Relaxed structures: HfTiS4

Films of HfTiS4 with (010) faces were cut to different thicknesses. Each has the bulk's composition, and bare surfaces. Indices refer to the conventional cell of the ordered crystal (Cmmm). On the tetragonal axes of the simpler crystal in which Ti and Hf aren't told apart, (010) is of the type {110}. The in-plane lattice was held at the bulk's, and all atoms relaxed.

HfTiS4 (Cmmm), relaxed in PBEsol (GPAW):
{"group": "Cmmm", "cell": {"a": 8.353, "b": 8.426, "c": 3.513}, "sites": [["Hf", "2b", 0, 0.5, 0], ["S", "4g", 0.1922, 0, 0], ["S", "4j", 0, 0.2936, 0.5], ["Ti", "2d", 0, 0, 0.5]]}

The (010) surface of HfTiS4 (Cmmm), 4.2 Å film, relaxed in r2SCAN (VASP):
6
Lattice="3.5727 0 0 0 8.3842 0 0 0 16.4712" pbc="T T F"
S 1.786 0 6.505
Hf 0 0 8.236
S 0 2.631 8.236
Ti 1.786 4.192 8.236
S 0 5.753 8.236
S 1.786 0 9.966

The (010) surface of HfTiS4 (Cmmm), 4.2 Å film, relaxed in PBEsol (GPAW):
6
Lattice="3.513 0 0 0 8.3529 0 0 0 16.4712" pbc="T T F"
S 1.756 0 6.488
Hf 0 0 8.236
S 0 2.605 8.236
Ti 1.756 4.176 8.236
S 0 5.748 8.236
S 1.756 0 9.983

The (010) surface of HfTiS4 (Cmmm), 8.4 Å film, relaxed in r2SCAN (VASP):
12
Lattice="3.5727 0 0 0 8.3842 0 0 0 20.6801" pbc="T T F"
S 1.786 0 6.385
Hf 0 0 7.97
S 0 2.637 8.053
S 0 5.747 8.053
Ti 1.786 4.192 8.555
S 1.786 0 9.856
S 1.786 4.192 10.824
Ti 1.786 0 12.125
S 0 1.555 12.627
S 0 6.829 12.627
Hf 0 4.192 12.71
S 1.786 4.192 14.295

The (010) surface of HfTiS4 (Cmmm), 8.4 Å film, relaxed in PBEsol (GPAW):
12
Lattice="3.513 0 0 0 8.3529 0 0 0 20.6801" pbc="T T F"
S 1.756 0 6.372
Hf 0 0 7.989
S 0 2.617 8.055
S 0 5.736 8.055
Ti 1.756 4.176 8.541
S 1.756 0 9.875
S 1.756 4.176 10.805
Ti 1.756 0 12.139
S 0 1.56 12.625
S 0 6.793 12.625
Hf 0 4.176 12.691
S 1.756 4.176 14.308

The (010) surface of HfTiS4 (Cmmm), 12.6 Å film, relaxed in r2SCAN (VASP):
18
Lattice="3.5727 0 0 0 8.3842 0 0 0 24.889" pbc="T T F"
S 1.786 0 6.525
S 0 2.645 7.972
S 0 5.739 7.972
Hf 0 0 8.14
Ti 1.786 4.192 8.384
S 1.786 0 9.977
S 1.786 4.192 10.718
Ti 1.786 0 12.444
S 0 1.645 12.444
Hf 0 4.192 12.444
S 0 6.74 12.444
S 1.786 4.192 14.171
S 1.786 0 14.912
Ti 1.786 4.192 16.505
Hf 0 0 16.749
S 0 2.645 16.917
S 0 5.739 16.917
S 1.786 0 18.364

The (010) surface of HfTiS4 (Cmmm), 12.6 Å film, relaxed in PBEsol (GPAW):
18
Lattice="3.513 0 0 0 8.3529 0 0 0 24.889" pbc="T T F"
S 1.756 0 6.514
S 0 2.621 7.955
S 0 5.732 7.955
Hf 0 0 8.163
Ti 1.756 4.176 8.374
S 1.756 0 9.999
S 1.756 4.176 10.691
Ti 1.756 0 12.444
S 0 1.639 12.444
Hf 0 4.176 12.444
S 0 6.714 12.444
S 1.756 4.176 14.198
S 1.756 0 14.89
Ti 1.756 4.176 16.515
Hf 0 0 16.725
S 0 2.621 16.934
S 0 5.732 16.934
S 1.756 0 18.375

The (010) surface of HfTiS4 (Cmmm), 16.8 Å film, relaxed in r2SCAN (VASP):
24
Lattice="3.5727 0 0 0 8.3842 0 0 0 29.0979" pbc="T T F"
S 1.786 0 6.355
Hf 0 0 7.95
S 0 2.644 7.958
S 0 5.74 7.958
Ti 1.786 4.192 8.431
S 1.786 0 9.813
S 1.786 4.192 10.726
Ti 1.786 0 12.149
S 0 1.605 12.376
S 0 6.779 12.376
Hf 0 4.192 12.545
S 1.786 4.192 14.188
S 1.786 0 14.91
Hf 0 0 16.553
S 0 2.587 16.722
S 0 5.797 16.722
Ti 1.786 4.192 16.949
S 1.786 0 18.372
S 1.786 4.192 19.285
Ti 1.786 0 20.667
S 0 1.548 21.14
Hf 0 4.192 21.148
S 0 6.836 21.14
S 1.786 4.192 22.743

The (010) surface of HfTiS4 (Cmmm), 16.8 Å film, relaxed in PBEsol (GPAW):
24
Lattice="3.513 0 0 0 8.3529 0 0 0 29.0979" pbc="T T F"
S 1.756 0 6.369
Hf 0 0 7.998
S 0 2.623 7.994
S 0 5.73 7.994
Ti 1.756 4.176 8.452
S 1.756 0 9.857
S 1.756 4.176 10.742
Ti 1.756 0 12.191
S 0 1.609 12.39
S 0 6.744 12.39
Hf 0 4.176 12.563
S 1.756 4.176 14.241
S 1.756 0 14.857
Hf 0 0 16.535
S 0 2.567 16.708
S 0 5.786 16.708
Ti 1.756 4.176 16.907
S 1.756 0 18.356
S 1.756 4.176 19.24
Ti 1.756 0 20.646
S 0 1.554 21.104
Hf 0 4.176 21.1
S 0 6.799 21.104
S 1.756 4.176 22.729
